Relaxed structures from a DFT study of Zn on Pb's site in Pb2ZrTiO6 (R3m)

They can include metastable forms and reference structures, such as a clean host or a free molecule. Learned potentials proposed many of the starting structures, and made any amorphous part.

A periodic cell (O36Pb11Ti6ZnZr6), relaxed in r2SCAN:
60
Lattice="5.7339 -6.621 -4.7477 -2.867 8.2762 -4.7477 5.7339 6.621 4.7477" pbc="T T T"
O 4.135 2.487 -7.693
Ti 2.881 1.66 -6.26
O 5.79 -1.634 -5.329
O 4.338 0.89 -5.305
O 2.915 3.309 -5.322
O 7.085 5.724 -5.284
O 1.364 5.811 -5.266
O 4.265 5.809 -5.33
Pb 5.706 3.274 -4.816
Pb -0.01 3.358 -4.792
Zn -1.887 7.701 -4.37
Zr 5.682 -0.008 -3.898
Zr 8.567 4.935 -3.885
Zr 2.925 4.967 -3.907
O 7.208 -0.895 -2.884
O 5.852 1.728 -2.867
O 0.132 1.768 -2.86
O 4.399 4.029 -2.876
O 1.35 4.173 -2.884
O 2.842 6.699 -2.854
O 8.609 6.729 -2.896
O 4.212 9.019 -2.919
O 4.151 -0.84 -2.84
O 7.128 4.043 -2.82
O 1.487 9.033 -2.826
O 7.093 8.989 -2.668
Pb 5.964 -3.379 -2.528
Pb 2.684 1.642 -2.457
Pb 8.396 1.703 -2.467
Pb 5.799 6.815 -2.48
Pb 0.276 6.502 -2.43
Ti 2.963 -1.71 -1.609
Ti 8.646 -1.631 -1.484
Ti -0.038 3.271 -1.489
Ti 5.688 3.333 -1.495
Ti 2.896 8.327 -1.53
O 2.647 0.011 -0.574
O 1.487 2.616 -0.574
O 4.377 7.51 -0.587
O 2.921 9.941 -0.565
O 8.478 -0.003 -0.54
O 4.319 2.437 -0.546
O 7.157 2.48 -0.546
O 10.053 2.52 -0.5
O 5.763 4.942 -0.534
O 7.264 7.341 -0.52
O 1.505 7.425 -0.539
O 4.21 12.533 -0.541
Pb 8.412 5.044 -0.158
Pb 5.875 0.039 -0.088
Pb 2.739 4.954 -0.072
Zr 2.93 1.66 0.847
Zr 8.71 1.647 0.862
Zr 5.649 6.635 0.88
O 7.179 5.685 1.821
O 2.731 3.381 1.888
O 4.197 5.695 1.911
O 4.379 10.681 1.872
O 8.48 3.38 1.954
Pb 5.841 3.448 2.276

A periodic cell (O36Pb11Ti6ZnZr6, charge +2), relaxed in r2SCAN:
60
Lattice="5.7339 -6.621 -4.7477 -2.867 8.2762 -4.7477 5.7339 6.621 4.7477" pbc="T T T"
O 1.563 2.618 -7.456
Ti 2.755 1.587 -6.147
O 4.346 0.846 -5.417
O 3.151 3.321 -5.401
O 5.843 -1.645 -5.289
O 1.464 5.732 -5.301
O 7.207 5.702 -5.314
O 4.386 5.976 -5.128
Pb 2.917 -1.712 -4.78
Pb 5.742 3.284 -4.801
Pb 2.858 8.037 -4.839
Zn 8.004 8.242 -4.423
Zr 5.801 -0.025 -3.86
Zr 2.823 4.84 -3.895
Zr 8.574 5.08 -3.867
O 8.646 6.981 -3.008
O 4.206 -0.854 -2.9
O 5.601 1.763 -2.863
O 1.447 3.916 -2.764
O 7.171 4.084 -2.788
O 4.459 4.204 -2.838
O -1.292 4.286 -2.805
O 2.832 6.632 -2.85
O 4.256 8.955 -2.807
O 7.315 -0.736 -2.706
O 1.462 9.039 -2.724
Pb 5.6 -3.43 -2.591
Pb 5.42 6.501 -2.555
Pb 3.046 1.508 -2.506
Pb 8.655 1.566 -2.447
Pb 0.085 6.565 -2.426
Ti -0.13 3.352 -1.582
Ti 8.596 -1.761 -1.533
Ti 2.873 -1.655 -1.458
Ti 5.829 3.343 -1.504
Ti 2.86 8.323 -1.458
O 4.271 7.305 -0.556
O 3.133 -0.029 -0.536
O 9.068 0.016 -0.487
O 1.353 2.27 -0.546
O 7.143 2.386 -0.532
O 4.253 2.595 -0.529
O 10.005 2.666 -0.477
O 5.808 4.934 -0.506
O 1.478 7.448 -0.484
O 4.361 12.353 -0.532
O 7.233 7.507 -0.355
O 3.028 9.866 -0.411
Pb 2.952 5.056 -0.153
Pb 5.538 9.939 -0.113
O 0.932 1.3 0.509
Zr 3.063 1.691 0.798
Zr 8.535 1.642 0.893
Zr 5.736 6.623 0.928
O 4.26 5.559 1.831
O 8.594 3.417 1.882
O 5.459 8.394 1.887
O 2.701 3.306 1.998
O 7.208 5.737 2.008
Pb 5.806 3.53 2.281

A periodic cell (O36Pb11Ti6ZnZr6, charge -2), relaxed in r2SCAN:
60
Lattice="5.7339 -6.621 -4.7477 -2.867 8.2762 -4.7477 5.7339 6.621 4.7477" pbc="T T T"
O 4.232 2.453 -7.323
Ti 2.897 1.678 -6.224
O 5.622 -1.599 -5.375
O 7.068 5.646 -5.308
O 4.324 5.653 -5.337
O 1.505 5.809 -5.33
O 4.132 0.796 -5.068
O 2.673 3.235 -5.124
Pb 2.988 -1.533 -4.888
Pb 0.124 3.301 -4.884
Pb 5.862 3.456 -4.896
Zr 8.642 5.145 -3.957
Zr 5.822 0.022 -3.925
Zr 2.931 4.966 -3.91
O 4.324 -0.975 -2.895
O 7.202 -1.045 -2.864
O 7.101 4.022 -2.891
O 1.234 4.271 -2.877
O 2.745 6.735 -2.867
O 1.479 9.14 -2.925
O 5.658 1.667 -2.766
O 4.34 4.034 -2.822
O 4.194 9.068 -2.842
O 7.101 8.985 -2.667
Pb 3.157 1.641 -2.573
O 8.479 6.616 -2.616
Pb 5.674 -3.131 -2.5
Pb 8.666 2.005 -2.545
Pb 0.243 6.528 -2.524
Pb 5.939 6.754 -2.401
Ti 2.844 -1.716 -1.56
Ti 8.587 -1.584 -1.522
Ti 0.017 3.314 -1.534
Ti 5.78 3.348 -1.478
Ti 2.947 8.277 -1.501
O 3.073 -0.007 -0.599
O 10.014 2.544 -0.557
O 1.392 7.467 -0.589
O 2.762 9.915 -0.559
O 8.514 -0.085 -0.489
O 4.324 2.516 -0.517
O 7.171 2.495 -0.537
O 1.451 2.666 -0.535
O 5.688 4.958 -0.5
O 7.067 7.414 -0.462
O 4.26 7.475 -0.493
O 4.452 12.366 -0.451
Pb 5.622 0.064 -0.096
Pb 2.992 4.802 -0.077
Zr 2.637 1.51 0.795
Zr 8.665 1.631 0.852
Zr 5.774 6.614 0.992
O 2.967 3.303 1.8
O 8.694 3.353 1.935
O 4.185 5.684 1.904
O 7.339 5.739 1.905
O 5.725 8.438 1.886
O 4.223 10.641 1.879
Pb 5.415 3.098 2.135
Zn 5.73 6.653 4.438

A periodic cell (O36Pb11Ti6ZnZr6, charge -1, atomic moments summing to 0.6 μB), relaxed in r2SCAN:
60
Lattice="5.7339 -6.621 -4.7477 -2.867 8.2762 -4.7477 5.7339 6.621 4.7477" pbc="T T T"
Zn 2.775 1.665 -9.023
O 4.154 2.401 -7.52
Ti 2.887 1.657 -6.164
O 5.668 -1.636 -5.357
O 4.314 5.714 -5.327
O 7.085 5.66 -5.324
O 1.476 5.818 -5.333
O 4.179 0.799 -5.161
O 2.72 3.265 -5.202
Pb 5.843 3.42 -4.857
Pb 2.994 -1.624 -4.841
Pb 0.083 3.312 -4.84
Zr 8.63 5.064 -3.953
Zr 5.828 0.021 -3.916
Zr 2.925 4.97 -3.913
O 4.319 -0.953 -2.905
O 7.234 -1.009 -2.876
O 7.086 4.041 -2.903
O 1.249 4.23 -2.895
O 2.736 6.731 -2.875
O 1.502 9.139 -2.909
O 5.659 1.7 -2.809
O 4.347 4.055 -2.834
O 8.472 6.705 -2.799
O 4.218 9.037 -2.837
O 7.174 8.993 -2.838
Pb 5.656 -3.138 -2.491
Pb 3.109 1.63 -2.503
Pb 8.72 1.915 -2.511
Pb 0.203 6.506 -2.505
Pb 5.863 6.732 -2.429
Ti 2.813 -1.69 -1.534
Ti 8.599 -1.58 -1.508
Ti 0.032 3.28 -1.518
Ti 5.777 3.352 -1.495
Ti 2.929 8.27 -1.505
O 3.052 0.007 -0.603
O 7.18 2.508 -0.556
O 10.023 2.534 -0.553
O 1.471 2.599 -0.563
O 1.398 7.465 -0.594
O 2.777 9.912 -0.558
O 8.548 -0.046 -0.527
O 4.333 2.512 -0.533
O 5.707 4.975 -0.531
O 4.264 7.455 -0.515
O 7.088 7.453 -0.53
O 4.409 12.377 -0.476
Pb 5.622 0.03 -0.09
Pb 2.973 4.853 -0.074
Zr 2.712 1.551 0.811
Zr 8.596 1.653 0.837
Zr 5.775 6.602 0.959
O 2.972 3.329 1.812
O 8.687 3.387 1.901
O 4.218 5.687 1.891
O 7.34 5.76 1.886
O 5.707 8.416 1.865
O 4.254 10.642 1.883
Pb 5.436 3.162 2.165

A periodic cell (O36Pb11Ti6ZnZr6, charge +1, atomic moments summing to 0.9 μB), relaxed in r2SCAN:
60
Lattice="5.7339 -6.621 -4.7477 -2.867 8.2762 -4.7477 5.7339 6.621 4.7477" pbc="T T T"
O 4.155 2.331 -7.675
Ti 2.909 1.607 -6.252
O 5.715 -1.665 -5.36
O 2.729 3.278 -5.298
O 1.432 5.808 -5.298
O 4.256 5.814 -5.309
O 4.19 0.821 -5.2
O 7.085 5.698 -5.249
Pb 0.204 3.194 -4.964
Pb 5.907 3.359 -4.868
Pb 3.003 -1.7 -4.824
Zn 5.665 -5.397 -4.312
Zr 5.822 0.008 -3.915
Zr 2.938 4.919 -3.903
Zr 8.666 5.032 -3.878
O 7.212 8.984 -2.957
O 4.329 -0.989 -2.898
O 7.259 -0.972 -2.892
O 1.325 4.042 -2.874
O 7.059 4.018 -2.909
O 4.365 4.058 -2.853
O 1.476 9.042 -2.871
O 5.609 1.682 -2.788
O 2.686 6.67 -2.84
O 4.201 8.987 -2.779
O 8.41 6.547 -2.599
Pb 3.109 1.588 -2.505
Pb 8.846 1.688 -2.521
Pb 5.966 6.594 -2.521
Pb 0.211 6.685 -2.524
Pb 5.692 -3.03 -2.414
Ti 0.043 3.392 -1.65
Ti 2.792 -1.684 -1.508
Ti 8.632 -1.609 -1.486
Ti 5.795 3.309 -1.529
Ti 2.927 8.251 -1.481
O 3.073 0.002 -0.62
O 8.532 -0.016 -0.579
O 5.749 4.993 -0.593
O 1.336 7.511 -0.586
O 7.022 7.591 -0.557
O 1.275 2.326 -0.512
O 10.058 2.386 -0.508
O 7.143 2.513 -0.521
O 4.254 2.566 -0.543
O 4.171 7.377 -0.45
O 2.767 9.917 -0.544
O 4.301 12.444 -0.501
Pb 5.638 -0.104 -0.099
Pb 3.027 4.934 -0.059
Zr 2.877 1.63 0.817
Zr 8.469 1.628 0.855
Zr 5.804 6.581 0.889
O 5.597 8.36 1.844
O 2.945 3.343 1.887
O 8.609 3.36 1.917
O 4.258 5.678 1.904
O 7.357 5.774 1.866
O 4.27 10.624 1.993
Pb 5.58 3.258 2.312

A periodic cell (O36Pb11Ti6ZnZr6), relaxed in r2SCAN:
60
Lattice="5.7339 -6.621 -4.7477 -2.867 8.2762 -4.7477 5.7339 6.621 4.7477" pbc="T T T"
O 4.276 2.394 -7.614
Ti 2.839 1.633 -6.241
O 5.586 -1.635 -5.325
O 4.298 0.832 -5.339
O 2.931 3.325 -5.325
O 1.45 5.813 -5.309
O 4.314 5.811 -5.303
O 7.177 5.805 -5.324
Pb 2.939 -1.582 -4.81
Pb 5.572 3.284 -4.817
Pb 3.011 8.174 -4.726
Zr 5.843 -0.043 -3.973
Zr 2.813 4.894 -3.854
Zr 8.516 4.986 -3.895
O 3.001 -3.186 -2.854
O 7.257 -0.94 -2.878
O 4.185 -0.735 -2.885
O 5.575 1.718 -2.89
O 4.42 4.169 -2.891
O 2.955 6.695 -2.878
O 8.642 6.72 -2.863
O 1.575 9.056 -2.895
O 7.302 9.096 -2.885
O 7.09 3.996 -2.848
O 1.273 4.138 -2.817
O 4.301 8.989 -2.848
Pb 8.722 1.823 -2.473
Pb -0.113 6.612 -2.509
Pb 5.561 6.67 -2.451
Pb 5.698 -3.342 -2.44
Zn 3.872 1.065 -2.019
Ti 2.818 -1.718 -1.506
Ti 8.578 -1.619 -1.514
Ti 0.08 3.28 -1.492
Ti 5.767 3.361 -1.513
Ti 2.843 8.318 -1.51
O 2.865 0.022 -0.617
O 4.251 2.486 -0.636
O 9.991 2.485 -0.585
O 1.428 7.461 -0.583
O 2.903 9.931 -0.57
O 8.584 -0.015 -0.535
O 7.121 2.492 -0.521
O 5.639 4.95 -0.534
O 7.182 7.434 -0.543
O 4.295 7.46 -0.54
O 4.348 12.399 -0.494
O 1.316 2.542 -0.384
Pb 3.003 4.926 -0.081
Pb 0.008 0.061 -0.047
Pb 5.612 9.949 -0.037
Zr 2.874 1.639 0.83
Zr 8.616 1.696 0.852
Zr 5.799 6.653 0.903
O 4.29 10.661 1.844
O 3.003 3.381 1.867
O 7.206 5.63 1.895
O 4.251 5.726 1.872
O 5.65 8.386 1.919
Pb 5.563 3.392 2.241

A periodic cell (O36Pb11Ti6ZnZr6, charge +2), relaxed in r2SCAN:
60
Lattice="5.7339 -6.621 -4.7477 -2.867 8.2762 -4.7477 5.7339 6.621 4.7477" pbc="T T T"
O 4.294 2.279 -7.612
Ti 2.917 1.733 -6.261
O 2.845 3.407 -5.433
O 5.75 -1.583 -5.312
O 4.221 0.773 -5.291
O 7.232 5.862 -5.309
O 1.445 5.96 -5.212
O 4.443 5.861 -5.112
Pb 6.005 3.255 -5.043
Pb 3.068 -1.514 -4.915
Zr 2.863 5.089 -4.125
Zr 5.782 0.046 -3.861
Zr 8.682 4.927 -3.889
O 4.29 -0.992 -2.938
O 1.456 3.937 -2.875
O 6.946 4.104 -2.939
O -1.213 4.165 -2.887
O 1.497 9.006 -2.931
O 7.29 9.061 -2.905
O 7.259 -0.773 -2.765
O 5.347 1.86 -2.807
O 8.461 6.657 -2.826
O 4.226 9.021 -2.83
O 2.998 -3.291 -2.701
Pb 5.529 -3.284 -2.695
O 2.876 3.505 -2.651
O 2.859 6.614 -2.727
Pb 8.858 1.418 -2.588
Pb 5.984 6.641 -2.566
Pb 0.002 6.679 -2.452
Zn 3.474 1.667 -2.094
Ti 2.814 -1.609 -1.58
Ti 8.618 -1.66 -1.517
Ti 2.934 8.204 -1.547
Ti -0.016 3.281 -1.436
Ti 5.919 3.296 -1.444
O 2.987 0.223 -0.833
O 5.628 5.028 -0.698
O 8.769 0.049 -0.579
O 7.108 7.569 -0.564
O 2.766 9.996 -0.611
O 7.176 2.504 -0.481
O 4.346 2.654 -0.452
O 1.351 7.64 -0.497
O 4.321 12.577 -0.491
O 1.373 2.608 -0.401
O 10.038 2.633 -0.436
O 4.245 7.577 -0.414
Pb 2.96 4.852 -0.152
Pb 5.674 0.04 -0.057
Pb 5.764 9.761 -0.144
Zr 2.81 1.665 0.837
Zr 5.834 6.597 0.835
Zr 8.599 1.652 0.878
O 7.282 5.621 1.813
O 4.247 5.774 1.857
O 2.939 3.383 1.965
O 5.609 8.314 1.972
Pb 5.654 3.306 2.257
Pb 5.676 6.524 4.625

A periodic cell (O36Pb11Ti6ZnZr6, charge -2), relaxed in r2SCAN:
60
Lattice="5.7339 -6.621 -4.7477 -2.867 8.2762 -4.7477 5.7339 6.621 4.7477" pbc="T T T"
O 4.212 2.501 -7.624
Ti 2.877 1.664 -6.267
O 2.889 3.345 -5.353
O 5.633 -1.628 -5.273
O 4.342 0.894 -5.331
O 1.427 5.752 -5.265
O 4.298 5.825 -5.281
O 7.163 5.816 -5.333
Pb 5.763 3.311 -4.765
Pb 2.834 8.171 -4.743
Zr 8.585 5.03 -3.888
Zr 5.644 0.038 -3.833
Zr 2.844 4.849 -3.842
O 7.223 -0.88 -2.892
O 5.861 1.803 -2.852
O 2.843 6.668 -2.89
O 8.67 6.772 -2.889
O 4.186 9.015 -2.852
O 7.27 9.063 -2.891
O 4.237 -0.979 -2.796
O 1.238 4.165 -2.83
O 4.447 4.183 -2.821
O 7.087 4.182 -2.849
O 1.455 8.99 -2.835
Zn 2.825 1.649 -2.692
Pb 5.808 -3.323 -2.474
Pb 8.642 1.734 -2.462
Pb 5.682 6.531 -2.416
Pb 0.031 6.675 -2.444
Ti 2.905 -1.649 -1.475
Ti 8.584 -1.648 -1.518
Ti 0.009 3.337 -1.466
Ti 5.724 3.304 -1.469
Ti 2.844 8.295 -1.486
O 8.577 0.021 -0.604
O 4.27 7.397 -0.553
O 7.159 7.459 -0.609
O 4.339 12.275 -0.563
O 9.98 2.538 -0.527
O 7.212 2.576 -0.531
O 5.764 5.002 -0.542
O 1.444 7.381 -0.544
O 2.823 9.863 -0.484
O 2.821 -0.127 -0.418
O 1.303 2.504 -0.435
O 4.414 2.534 -0.411
Pb 8.612 4.82 -0.056
Pb 0.074 0.121 -0.044
Pb 2.897 5.106 -0.025
Pb 5.651 10.042 -0.031
Zr 2.899 1.694 0.788
Zr 8.583 1.605 0.879
Zr 5.847 6.704 0.895
O 4.251 5.722 1.833
O 2.82 3.405 1.902
O 8.587 3.351 1.885
O 5.558 8.398 1.93
O 4.304 10.713 1.896
O 7.154 5.583 1.951
Pb 5.77 3.502 2.227

A periodic cell (O36Pb11Ti6ZnZr6, charge -1, atomic moments summing to 0.6 μB), relaxed in r2SCAN:
60
Lattice="5.7339 -6.621 -4.7477 -2.867 8.2762 -4.7477 5.7339 6.621 4.7477" pbc="T T T"
O 4.208 2.484 -7.634
Ti 2.854 1.642 -6.234
O 5.685 -1.653 -5.291
O 4.332 0.865 -5.331
O 2.87 3.34 -5.347
O 1.425 5.811 -5.286
O 4.296 5.819 -5.303
O 7.165 5.82 -5.321
Pb 5.728 3.308 -4.77
Pb 2.886 8.208 -4.764
Zr 5.679 0.029 -3.854
Zr 2.853 4.885 -3.864
Zr 8.583 5.01 -3.878
O 4.208 -0.93 -2.853
O 7.227 -0.87 -2.879
O 5.839 1.792 -2.884
O 4.43 4.149 -2.864
O 1.266 4.158 -2.86
O 2.886 6.681 -2.891
O 8.641 6.758 -2.874
O 1.48 8.99 -2.852
O 7.26 9.058 -2.865
O 7.082 4.151 -2.839
O 4.199 9.036 -2.85
Pb 5.782 -3.321 -2.441
Pb 8.618 1.726 -2.447
Pb 5.663 6.531 -2.436
Pb 0.027 6.641 -2.428
Zn 2.845 1.667 -2.043
Ti 2.903 -1.625 -1.505
Ti 8.594 -1.636 -1.513
Ti 0.013 3.322 -1.497
Ti 5.713 3.292 -1.492
Ti 2.864 8.298 -1.493
O 2.818 0.015 -0.585
O 8.566 0.015 -0.576
O 4.282 2.446 -0.597
O 1.422 2.461 -0.588
O 1.45 7.382 -0.566
O 4.274 7.405 -0.56
O 7.17 7.427 -0.573
O 4.323 12.36 -0.558
O 7.167 2.533 -0.53
O 10.021 2.504 -0.532
O 5.7 4.963 -0.55
O 2.846 9.885 -0.504
Pb 0.047 0.075 -0.028
Pb 8.605 4.914 -0.048
Pb 2.878 5.074 -0.039
Pb 5.684 9.999 -0.03
Zr 8.599 1.627 0.889
Zr 2.899 1.684 0.894
Zr 5.786 6.681 0.88
O 2.83 3.417 1.887
O 8.586 3.383 1.893
O 7.161 5.614 1.903
O 4.227 5.74 1.861
O 5.615 8.401 1.885
O 4.329 10.712 1.898
Pb 5.808 3.491 2.267

A periodic cell (O36Pb11Ti6ZnZr6, charge +1, atomic moments summing to 0.9 μB), relaxed in r2SCAN:
60
Lattice="5.7339 -6.621 -4.7477 -2.867 8.2762 -4.7477 5.7339 6.621 4.7477" pbc="T T T"
O 4.289 2.384 -7.614
Ti 2.83 1.626 -6.239
O 5.573 -1.639 -5.315
O 4.305 0.835 -5.347
O 2.942 3.327 -5.322
O 1.456 5.825 -5.304
O 4.323 5.799 -5.308
O 7.184 5.809 -5.33
Pb 2.934 -1.601 -4.818
Pb 5.535 3.3 -4.838
Pb 3.035 8.173 -4.705
Zr 5.852 -0.05 -4.004
Zr 8.511 4.978 -3.893
Zr 2.795 4.897 -3.848
O 3.04 -3.178 -2.859
O 7.252 -0.946 -2.889
O 4.172 -0.698 -2.879
O 5.543 1.72 -2.89
O 4.428 4.187 -2.893
O 2.98 6.701 -2.88
O 8.649 6.721 -2.866
O 1.577 9.047 -2.906
O 7.316 9.105 -2.881
O 7.085 3.989 -2.847
O 1.274 4.132 -2.805
O 4.303 9.003 -2.841
Pb 8.729 1.799 -2.469
Pb -0.148 6.627 -2.523
Pb 5.546 6.651 -2.459
Pb 5.693 -3.342 -2.437
Zn 3.913 1.039 -1.987
Ti 2.811 -1.736 -1.511
Ti 8.576 -1.624 -1.514
Ti 0.077 3.283 -1.485
Ti 5.78 3.381 -1.52
Ti 2.841 8.322 -1.506
O 4.239 2.466 -0.667
O 2.846 0.037 -0.648
O 9.987 2.479 -0.586
O 1.439 7.463 -0.575
O 2.902 9.937 -0.574
O 8.575 -0.011 -0.539
O 7.122 2.509 -0.516
O 5.637 4.949 -0.532
O 7.19 7.43 -0.534
O 4.299 7.456 -0.541
O 4.36 12.394 -0.487
O 1.309 2.55 -0.364
Pb 3 4.945 -0.077
Pb 0.008 0.074 -0.041
Pb 5.6 9.936 -0.024
Zr 2.865 1.648 0.838
Zr 8.618 1.695 0.857
Zr 5.8 6.654 0.905
O 4.293 10.67 1.85
O 3.021 3.383 1.866
O 7.199 5.591 1.884
O 4.244 5.732 1.87
O 5.647 8.381 1.931
Pb 5.561 3.388 2.242

A periodic cell (O36Pb11Ti6ZnZr6), relaxed in r2SCAN:
60
Lattice="5.7339 -6.621 -4.7477 -2.867 8.2762 -4.7477 5.7339 6.621 4.7477" pbc="T T T"
O 4.13 2.517 -7.635
Ti 2.901 1.657 -6.225
O 5.748 -1.692 -5.263
O 4.335 0.859 -5.328
O 2.757 3.302 -5.286
O 4.329 5.714 -5.301
O 1.452 5.843 -5.282
O 7.165 5.863 -5.299
Pb 0.182 3.279 -4.821
Pb 5.842 3.358 -4.812
Pb 8.473 8.251 -4.704
Zr 5.657 0.031 -3.856
Zr 8.692 4.942 -3.917
Zr 2.928 4.916 -3.829
O 4.172 -0.871 -2.871
O 7.169 -0.937 -2.872
O 0.239 1.73 -2.922
O 5.902 1.771 -2.853
O 7.082 4.191 -2.921
O 1.272 4.25 -2.877
O 2.916 6.725 -2.891
O 8.596 6.706 -2.885
O 1.377 8.896 -2.858
O 7.15 8.973 -2.859
O 4.081 9.208 -2.906
O 4.396 4.05 -2.794
Pb 5.911 -3.321 -2.463
Pb 8.508 1.716 -2.461
Pb 5.915 6.519 -2.53
Pb 0.141 6.697 -2.495
Zn 1.865 1.032 -2.034
Ti 2.957 -1.712 -1.521
Ti 8.61 -1.647 -1.516
Ti 5.666 3.257 -1.506
Ti -0.028 3.361 -1.506
Ti 2.881 8.274 -1.533
O 2.803 0.011 -0.611
O 1.509 2.506 -0.643
O 7.275 2.576 -0.62
O 5.793 4.968 -0.563
O 1.485 7.346 -0.565
O 7.212 7.38 -0.593
O 4.32 7.545 -0.572
O 2.712 9.926 -0.586
O 4.345 12.347 -0.58
O 8.503 -0.013 -0.548
O 10.122 2.396 -0.538
O 4.492 2.447 -0.362
Pb 5.735 -0.015 -0.07
Pb 2.703 4.973 -0.082
Pb 8.505 5.025 -0.083
Zr 2.885 1.661 0.813
Zr 8.582 1.678 0.846
Zr 5.616 6.58 0.759
O 2.791 3.386 1.876
O 8.529 3.437 1.87
O 4.148 5.774 1.867
O 7.2 5.806 1.876
O 4.337 10.554 1.909
Pb 5.838 3.326 2.258

A periodic cell (O36Pb11Ti6ZnZr6), relaxed in r2SCAN:
60
Lattice="5.7339 -6.621 -4.7477 -2.867 8.2762 -4.7477 5.7339 6.621 4.7477" pbc="T T T"
O 4.301 2.301 -7.603
O 1.595 2.651 -7.626
Ti 2.853 1.676 -6.243
O 5.786 -1.605 -5.314
O 4.175 0.701 -5.308
O 3.028 3.341 -5.293
O 1.335 5.678 -5.272
O 7.07 5.668 -5.307
O 4.236 5.943 -5.261
Pb 3.018 -1.636 -4.884
Pb 5.622 3.283 -4.784
Zr 5.84 -0.024 -3.913
Zr 8.526 4.977 -3.887
Zr 2.844 4.931 -3.815
O 4.373 -1.045 -2.882
O 1.832 -0.402 -2.863
O 7.125 3.856 -2.886
O 8.382 6.741 -2.868
O 7.364 -0.718 -2.827
O 5.163 1.67 -2.827
O 1.347 4.03 -2.825
O 4.463 4.308 -2.793
O 2.688 6.728 -2.846
O 4.313 8.926 -2.834
O 1.593 9.239 -2.843
Pb 5.801 -3.332 -2.472
Pb 8.686 1.777 -2.459
Pb -0.045 6.609 -2.496
Zn 3.423 0.816 -2.424
Pb 5.689 6.689 -2.45
Ti 2.845 -1.767 -1.486
Ti 8.575 -1.628 -1.468
Ti 0.076 3.308 -1.503
Ti 2.869 8.302 -1.484
Ti 5.696 3.359 -1.449
O 3.137 0.058 -0.586
O 7.049 2.345 -0.568
O 9.916 2.664 -0.555
O 7.051 7.654 -0.588
O 8.776 0.001 -0.509
O 5.914 5.003 -0.518
O 4.221 7.36 -0.521
O 1.347 7.638 -0.508
O 3.024 9.939 -0.544
O 4.248 12.616 -0.5
O 1.264 2.432 -0.421
O 4.287 2.763 -0.364
Pb 11.417 0.034 -0.052
Pb 5.733 -0.03 -0.027
Pb 3.028 4.978 -0.039
Pb 5.681 9.945 -0.049
Zr 2.844 1.651 0.798
Zr 8.573 1.707 0.862
Zr 5.848 6.682 0.91
O 2.745 3.408 1.916
O 8.375 3.48 1.896
O 4.395 5.614 1.881
O 5.497 8.427 1.908
O 4.372 10.874 1.886
Pb 5.523 3.247 2.212

A periodic cell (O36Pb11Ti6ZnZr6, charge -1, atomic moments summing to 0.6 μB), relaxed in r2SCAN:
60
Lattice="5.7339 -6.621 -4.7477 -2.867 8.2762 -4.7477 5.7339 6.621 4.7477" pbc="T T T"
O 4.323 2.308 -7.675
O 1.632 2.583 -7.681
Ti 2.847 1.639 -6.284
O 4.259 0.764 -5.373
O 3.027 3.348 -5.387
O 7.116 5.737 -5.355
O 5.715 -1.627 -5.339
O 1.387 5.729 -5.322
O 4.273 5.915 -5.309
Pb 2.967 -1.688 -4.853
Pb 5.624 3.297 -4.834
Zr 5.743 -0.001 -3.921
Zr 2.815 4.888 -3.891
Zr 8.534 5.003 -3.921
O 4.267 -0.989 -2.91
O 7.299 -0.785 -2.906
O 5.467 1.743 -2.873
O 7.127 3.961 -2.882
O 1.307 4.075 -2.854
O 4.469 4.269 -2.908
O 2.811 6.688 -2.912
O 8.499 6.743 -2.897
O 4.303 8.921 -2.88
O 1.572 9.105 -2.912
Pb 5.733 -3.335 -2.506
Pb 8.694 1.744 -2.5
Pb -0.042 6.646 -2.497
Pb 5.573 6.607 -2.495
Zn 3.391 1.511 -2.263
Ti 2.884 -1.631 -1.55
Ti 8.576 -1.639 -1.541
Ti 0.056 3.311 -1.523
Ti 5.749 3.344 -1.517
Ti 2.839 8.324 -1.535
O 2.997 0.048 -0.676
O 8.706 0.02 -0.61
O 4.22 2.612 -0.604
O 9.908 2.631 -0.607
O 5.779 4.986 -0.585
O 4.227 7.346 -0.579
O 1.377 7.53 -0.589
O 7.113 7.564 -0.606
O 2.983 9.906 -0.561
O 4.284 12.481 -0.569
O 7.069 2.425 -0.544
O 1.238 2.441 -0.425
Pb 5.762 -0.064 -0.054
Pb 0.052 0.075 -0.089
Pb 2.967 5.04 -0.088
Pb 5.619 10.024 -0.079
Zr 2.889 1.693 0.811
Zr 8.601 1.654 0.83
Zr 5.833 6.705 0.846
O 4.314 5.64 1.807
O 4.359 10.814 1.826
O 2.769 3.404 1.872
O 8.539 3.381 1.87
O 7.219 5.677 1.865
O 5.506 8.4 1.886
Pb 5.758 3.537 2.209

A periodic cell (O36Pb11Ti6ZnZr6, charge -1, atomic moments summing to 0.6 μB), relaxed in r2SCAN:
60
Lattice="5.7339 -6.621 -4.7477 -2.867 8.2762 -4.7477 5.7339 6.621 4.7477" pbc="T T T"
O 4.253 2.444 -7.62
Ti 2.883 1.644 -6.233
O 5.72 -1.678 -5.296
O 4.353 0.824 -5.331
O 2.901 3.305 -5.336
O 1.468 5.758 -5.309
O 4.342 5.77 -5.309
O 7.205 5.792 -5.326
Pb 5.718 3.281 -4.763
Pb 2.884 8.228 -4.774
Zr 5.711 0.013 -3.854
Zr 2.875 4.896 -3.872
Zr 8.611 4.955 -3.873
O 7.247 -0.907 -2.878
O 5.861 1.767 -2.882
O 1.33 4.1 -2.857
O 4.417 4.096 -2.858
O 2.902 6.687 -2.894
O 8.683 6.722 -2.887
O 1.541 9.027 -2.854
O 4.231 9.03 -2.859
O 7.29 9.009 -2.87
O 4.268 -0.986 -2.85
O 7.084 4.151 -2.836
Pb 8.705 1.587 -2.456
Pb 5.722 -3.276 -2.446
Pb 5.721 6.522 -2.429
Pb -0.006 6.589 -2.432
Zn 2.913 1.906 -2.113
Ti 8.63 -1.692 -1.516
Ti 2.904 -1.623 -1.492
Ti 0.037 3.295 -1.502
Ti 5.773 3.27 -1.496
Ti 2.89 8.247 -1.495
O 8.607 -0.014 -0.587
O 1.476 2.444 -0.606
O 4.314 2.426 -0.608
O 1.48 7.382 -0.557
O 4.314 7.391 -0.565
O 7.195 7.398 -0.585
O 4.356 12.336 -0.556
O 2.883 -0.065 -0.497
O 7.183 2.495 -0.523
O 10.063 2.468 -0.542
O 5.726 4.943 -0.539
O 2.898 9.883 -0.527
Pb 0.078 0.013 -0.024
Pb 8.647 4.883 -0.027
Pb 2.913 5.036 -0.037
Pb 5.723 9.959 -0.04
Zr 2.91 1.65 0.882
Zr 8.636 1.597 0.875
Zr 5.836 6.637 0.894
O 8.626 3.344 1.881
O 2.921 3.414 1.865
O 7.23 5.614 1.915
O 4.225 5.791 1.859
O 5.628 8.382 1.868
O 4.391 10.725 1.898
Pb 5.853 3.329 2.299
